Crystal record: Be2Hg2Se3S (Pm)

This crystal was derived from BeZnS2 (Pmc21) by replacing Zn by Hg, then replacing 75% of the S by Se in an ordered pattern.

Method
Our DFT code relaxed the cell in r2SCAN, with our DFT code's soft PAW datasets, plane waves to 500 eV, Gaussian smearing of 0.02 eV. That geometry also served for the hybrid HSE06 (VASP) and the hybrid HISS (our DFT code). A copy was also relaxed with PBEsol (our DFT code).

Computing times, on virtual CPUs of a shared AMD EPYC server
Method | k-points | One run
r2SCAN (our DFT code) | 7×4×4 | 79 s on 1 CPU
PBEsol (our DFT code) | 7×4×4 | 52 s on 1 CPU
HISS (our DFT code) | 4×2×2 | 62 s on 1 CPU
HSE06 (VASP) | 4×2×2 | not given
One run is the wall time to compute the 8-atom cell from scratch, at fixed geometry with those k-points, plus any analysis of its bands, orbitals and charges, which differs between methods.

Spin-orbit coupling is left out of the properties listed below, though the crystal holds Hg. HISS is a doubly range-separated hybrid on PBE, with exact exchange only at middle range.

Structure
The crystal is monoclinic (Pm). Its primitive cell in extended XYZ format, in Å:
8
Lattice="3.8659 0 0 0 6.9484 -0.0418 0 -0.0391 6.4858" pbc="T T T"
Be 1.933 2.452 3.316
Be 1.933 4.491 6.399
Se 0 1.331 3.849
Se 0 5.578 0.562
Se 1.933 2.64 1.068
S 1.933 4.307 4.289
Hg 0 1.15 6.476
Hg 0 5.667 3.206

Be has 1 S at 2.09 to 2.12 and 3 Se at 2.22 to 2.30 Å.

Properties
Band gap (eV): r2SCAN gives 0.94, HSE06 gives 1.47, PBEsol gives 0.57, HISS gives 1.79
Volume per atom (Å³): r2SCAN gives 21.78, PBEsol gives 21.26
Bulk modulus (GPa): PBEsol gives 65
Harmonic-mean electron mass (m_e): r2SCAN gives 0.157, PBEsol gives 0.121
Harmonic-mean hole mass (m_e): r2SCAN gives 0.34, PBEsol gives 0.26
Shear modulus (GPa): PBEsol gives 28
Debye temperature from elasticity (K): PBEsol gives 244

In r2SCAN the gap is direct; the valence edge is mainly Se p.

Stability
At 0 K, r2SCAN finds no imaginary vibration at the zone centre.